Crystal record: HfZr3CN2 (Imm2)

HfZr3CN2 was built from HfNb3CN2 (Imm2; itself made from Nb4N3 by substitution) by replacing Nb by Zr.

How was it computed?
Structure relaxed by r2SCAN in our DFT code. Relaxed separately: PBEsol (our DFT code).

Computing times, on virtual CPUs of a shared AMD EPYC server
Method | k-points | One run
r2SCAN (our DFT code) | 12×12×12 | 4.2 min on 1 CPU
PBEsol (our DFT code) | 12×12×12 | 2.4 min on 1 CPU
mTASK (VASP) | 12×12×12 | not given
r2SCAN+SOC (our DFT code) | 12×12×12 | 2.7 min on 4 CPUs
HSE06 (our DFT code) | 10×10×10 | 2.3 min on 12 CPUs
HSE03+SOC (our DFT code) | 10×10×10 | 9.3 min on 16 CPUs
One run is the wall time to compute the 7-atom cell from scratch, at fixed geometry with those k-points, plus any analysis of its bands, orbitals and charges, which differs between methods.

The formation energy's elemental references include diamond-cubic C. The resistivity is only the part that phonons cause in a perfect, ordered crystal, by the Boltzmann equation with harmonic phonons and no thermal expansion. In tests, half of 74 compounds measured 1.1 to 2 times r2SCAN's value, or 1.2 to 2.1 times PBEsol's, in part from their defects. A quarter measured more, carbides often several times as much, and a few about a third less than was computed. Spin-orbit coupling is left out, and can matter with Hf: in tests with Ta, W, Re, Ir and Pt, leaving it out put the resistivity 4 to 36% low. With a mean free path under about 3 nm a real metal's resistivity begins to saturate. That is left out, and may be why PBEsol puts titanium's and vanadium's about 25% high. Vanadium's is 60% high in r2SCAN, which makes its coupling too strong. The mean over directions is the inverse of the mean conductivity, and is near a polycrystal's value.

Where are the atoms?
The crystal is orthorhombic (Imm2). Its primitive cell in fractional coordinates:
a, b, c = 5.687, 5.687, 5.687 Å; α, β, γ = 132.35°, 132.48°, 69.57°
C 0.7493 0.2493 0.5
N 0.249 0.749 0.5
N 0.0028 0.0028 0
Zr 0.4995 0.9995 0.5
Zr 0.764 0.764 0
Zr 0.9996 0.4996 0.5
Hf 0.2358 0.2358 0

What does the calculation predict?
Property | r2SCAN | PBEsol
Formation energy (eV/atom) | −1.433 | −1.398
Volume per atom (Å³) | 14.05 | 13.73
Resistivity from phonons at 300 K (mean over directions), in μΩ cm | 52.0 | 39.5
Bulk modulus (GPa) | n/a | 217

It has no band gap in r2SCAN, and the states at the Fermi level are mainly Zr d. It has none in HSE06 or HSE03+SOC either.

What is known of its stability?
At 0 K, r2SCAN finds no imaginary vibration in a supercell of 448 atoms.